Computed properties of La4Bi3Te (P2/c)

La4Bi3Te was built from La4Bi3Te (I4/mmm) by rearranging the Te and Bi atoms into a pattern of space group P2/c.

Structure relaxed by r2SCAN in our DFT code. Also run on that structure: the hybrid HSE06 (our DFT code). Relaxed separately: PBEsol (our DFT code).

Computing times, on virtual CPUs of a shared AMD EPYC server
Method | k-points | One run
r2SCAN (our DFT code) | 4×4×4 | 2.3 min on 2 CPUs
r2SCAN (VASP) | 4×4×4 | not given
PBEsol (our DFT code) | 4×4×4 | 77 s on 2 CPUs
MS-PBEl (VASP) | 4×4×4 | not given
r2SCAN+SOC (our DFT code) | 4×4×4 | 2.4 min on 8 CPUs
HSE06 (our DFT code) | 4×4×4 | 3.4 min on 12 CPUs
One run is the wall time to compute the 16-atom cell from scratch, at fixed geometry with those k-points, plus any analysis of its bands, orbitals and charges, which differs between methods.

HSE06 tends to make a metal's bands too wide and its moments too large, so a GGA is often nearer to measurement. The density of states is a broadened average over interpolated bands, and can be 20% or more from the value at the Fermi level itself. The k-mesh alone can make changes of about 3% in the density of states, so its trend here is hardly resolved.

The crystal is monoclinic (P2/c). Its primitive cell in extended XYZ format, in Å:
16
Lattice="3.3105 3.3105 -6.6224 3.3071 3.3071 6.619 6.6227 -6.6227 0" pbc="T T T"
Te 9.926 -3.309 -0.002
Te 6.626 -3.319 3.31
Bi 3.318 -3.318 0
Bi 6.617 -6.617 0
Bi 6.628 -0.01 -0.002
Bi 3.305 0.006 -3.311
Bi 3.302 0.005 3.31
Bi 6.628 -3.317 -3.311
La 6.601 -3.311 -0.023
La 6.638 3.305 -0.004
La 3.313 -0.021 0
La 9.929 0.017 0.019
La 3.311 3.289 -3.334
La 6.616 0.016 3.307
La 3.329 3.306 3.33
La 6.601 0.001 -3.311

Property | r2SCAN | HSE06 | PBEsol
Formation energy (eV/atom) | −1.470 | n/a | −1.220
Volume per atom (Å³) | 36.27 | n/a | 34.61
Bulk modulus (GPa) | n/a | n/a | 55
Density of states within 0.4 eV of E_F (states/eV per atom) | 0.35 | 0.28 | 0.36
Shear modulus (GPa) | n/a | n/a | 29

It has no band gap in r2SCAN. It has none in HSE06 either.

At 0 K, PBEsol finds no imaginary vibration at the zone centre.